Relaxed structures: Pt5NiAl9

One point defect at a time was put into Pt5NiAl9: Ni-on-Al antisite (site 3 of 9); Al vacancy (site 8 of 9). The perfect cell has 45 atoms. Its lattice was held, and the atoms relaxed.

A neutral Ni-on-Al antisite (site 3 of 9) in Pt5NiAl9 (P3m1), 45-atom cell, relaxed in r2SCAN:
{"group": "P31m", "cell": {"a": 7.234, "c": 15.458}, "sites": [["Al", "1a", 0, 0, 0.2183], ["Al", "1a", 0, 0, 0.5458], ["Al", "2b", "1/3", "2/3", 0.2192], ["Al", "2b", "1/3", "2/3", 0.5461], ["Al", "2b", "1/3", "2/3", 0.8834], ["Al", "3c", 0, 0.3198, 0.7879], ["Al", "3c", 0, 0.3329, 0.1251], ["Al", "3c", 0, 0.3336, 0.4463], ["Al", "3c", 0, 0.6643, 0.6664], ["Al", "3c", 0, 0.6665, 0.3263], ["Al", "3c", 0, 0.67, 0.9969], ["Ni", "1a", 0, 0, 0.884], ["Ni", "3c", 0, 0.3331, 0.2826], ["Pt", "1a", 0, 0, 0.0576], ["Pt", "1a", 0, 0, 0.3826], ["Pt", "1a", 0, 0, 0.7177], ["Pt", "2b", "1/3", "2/3", 0.0599], ["Pt", "2b", "1/3", "2/3", 0.383], ["Pt", "2b", "1/3", "2/3", 0.7228], ["Pt", "3c", 0, 0.334, 0.6084], ["Pt", "3c", 0, 0.3381, 0.9485]]}

A neutral Ni-on-Al antisite (site 3 of 9) in Pt5NiAl9 (P3m1), 45-atom cell, relaxed in PBEsol:
{"group": "P31m", "cell": {"a": 7.224, "c": 15.437}, "sites": [["Al", "1a", 0, 0, 0.2178], ["Al", "1a", 0, 0, 0.5454], ["Al", "2b", "1/3", "2/3", 0.219], ["Al", "2b", "1/3", "2/3", 0.546], ["Al", "2b", "1/3", "2/3", 0.8831], ["Al", "3c", 0, 0.3174, 0.7887], ["Al", "3c", 0, 0.3332, 0.1252], ["Al", "3c", 0, 0.3337, 0.4466], ["Al", "3c", 0, 0.664, 0.6666], ["Al", "3c", 0, 0.6665, 0.3261], ["Al", "3c", 0, 0.6711, 0.9963], ["Ni", "1a", 0, 0, 0.8834], ["Ni", "3c", 0, 0.3331, 0.2829], ["Pt", "1a", 0, 0, 0.0568], ["Pt", "1a", 0, 0, 0.3821], ["Pt", "1a", 0, 0, 0.7167], ["Pt", "2b", "1/3", "2/3", 0.0594], ["Pt", "2b", "1/3", "2/3", 0.3826], ["Pt", "2b", "1/3", "2/3", 0.7225], ["Pt", "3c", 0, 0.334, 0.6091], ["Pt", "3c", 0, 0.339, 0.9494]]}

A neutral Ni-on-Al antisite (site 3 of 9) in Pt5NiAl9 (P3m1), 45-atom cell, relaxed in r2SCAN+rVV10:
{"group": "P31m", "cell": {"a": 7.218, "c": 15.425}, "sites": [["Al", "1a", 0, 0, 0.4543], ["Al", "1a", 0, 0, 0.7818], ["Al", "2b", "1/3", "2/3", 0.1167], ["Al", "2b", "1/3", "2/3", 0.4539], ["Al", "2b", "1/3", "2/3", 0.7809], ["Al", "3c", 0, 0.3303, 0.003], ["Al", "3c", 0, 0.3335, 0.6739], ["Al", "3c", 0, 0.3356, 0.3336], ["Al", "3c", 0, 0.6664, 0.5535], ["Al", "3c", 0, 0.6671, 0.8748], ["Al", "3c", 0, 0.6802, 0.212], ["Ni", "1a", 0, 0, 0.1161], ["Ni", "3c", 0, 0.6669, 0.7173], ["Pt", "1a", 0, 0, 0.2823], ["Pt", "1a", 0, 0, 0.6175], ["Pt", "1a", 0, 0, 0.9427], ["Pt", "2b", "1/3", "2/3", 0.2773], ["Pt", "2b", "1/3", "2/3", 0.6171], ["Pt", "2b", "1/3", "2/3", 0.9403], ["Pt", "3c", 0, 0.6623, 0.0514], ["Pt", "3c", 0, 0.6661, 0.3913]]}

A neutral Al vacancy (site 8 of 9) in Pt5NiAl9 (P3m1), 45-atom cell, relaxed in r2SCAN:
{"group": "P31m", "cell": {"a": 7.234, "c": 15.458}, "sites": [["Al", "1a", 0, 0, 0.4466], ["Al", "1a", 0, 0, 0.7858], ["Al", "2b", "1/3", "2/3", 0.1271], ["Al", "2b", "1/3", "2/3", 0.4449], ["Al", "2b", "1/3", "2/3", 0.7847], ["Al", "3c", 0, 0.3249, 0.011], ["Al", "3c", 0, 0.3333, 0.665], ["Al", "3c", 0, 0.3352, 0.3234], ["Al", "3c", 0, 0.666, 0.884], ["Al", "3c", 0, 0.6667, 0.5447], ["Al", "3c", 0, 0.6866, 0.2157], ["Ni", "1a", 0, 0, 0.2898], ["Ni", "2b", "1/3", "2/3", 0.2826], ["Pt", "1a", 0, 0, 0.6086], ["Pt", "1a", 0, 0, 0.9468], ["Pt", "2b", "1/3", "2/3", 0.6076], ["Pt", "2b", "1/3", "2/3", 0.9451], ["Pt", "3c", 0, 0.6551, 0.057], ["Pt", "3c", 0, 0.6661, 0.3822], ["Pt", "3c", 0, 0.6666, 0.7215]]}

A neutral Al vacancy (site 8 of 9) in Pt5NiAl9 (P3m1), 45-atom cell, relaxed in PBEsol:
{"group": "P31m", "cell": {"a": 7.224, "c": 15.437}, "sites": [["Al", "1a", 0, 0, 0.4468], ["Al", "1a", 0, 0, 0.7861], ["Al", "2b", "1/3", "2/3", 0.1275], ["Al", "2b", "1/3", "2/3", 0.4451], ["Al", "2b", "1/3", "2/3", 0.785], ["Al", "3c", 0, 0.3238, 0.0116], ["Al", "3c", 0, 0.3334, 0.665], ["Al", "3c", 0, 0.3359, 0.3232], ["Al", "3c", 0, 0.6659, 0.8839], ["Al", "3c", 0, 0.6666, 0.5445], ["Al", "3c", 0, 0.6908, 0.2149], ["Ni", "1a", 0, 0, 0.2902], ["Ni", "2b", "1/3", "2/3", 0.283], ["Pt", "1a", 0, 0, 0.6091], ["Pt", "1a", 0, 0, 0.9473], ["Pt", "2b", "1/3", "2/3", 0.6081], ["Pt", "2b", "1/3", "2/3", 0.9458], ["Pt", "3c", 0, 0.6545, 0.0563], ["Pt", "3c", 0, 0.6662, 0.3816], ["Pt", "3c", 0, 0.6667, 0.721]]}

A neutral Al vacancy (site 8 of 9) in Pt5NiAl9 (P3m1), 45-atom cell, relaxed in r2SCAN+rVV10:
{"group": "P31m", "cell": {"a": 7.218, "c": 15.425}, "sites": [["Al", "1a", 0, 0, 0.214], ["Al", "1a", 0, 0, 0.5533], ["Al", "2b", "1/3", "2/3", 0.2152], ["Al", "2b", "1/3", "2/3", 0.555], ["Al", "2b", "1/3", "2/3", 0.8728], ["Al", "3c", 0, 0.312, 0.7846], ["Al", "3c", 0, 0.3333, 0.4553], ["Al", "3c", 0, 0.334, 0.1161], ["Al", "3c", 0, 0.6646, 0.6768], ["Al", "3c", 0, 0.6667, 0.335], ["Al", "3c", 0, 0.6749, 0.9889], ["Ni", "1a", 0, 0, 0.7101], ["Ni", "2b", "1/3", "2/3", 0.7173], ["Pt", "1a", 0, 0, 0.053], ["Pt", "1a", 0, 0, 0.3912], ["Pt", "2b", "1/3", "2/3", 0.0547], ["Pt", "2b", "1/3", "2/3", 0.3922], ["Pt", "3c", 0, 0.3334, 0.2786], ["Pt", "3c", 0, 0.3339, 0.6179], ["Pt", "3c", 0, 0.3444, 0.9432]]}
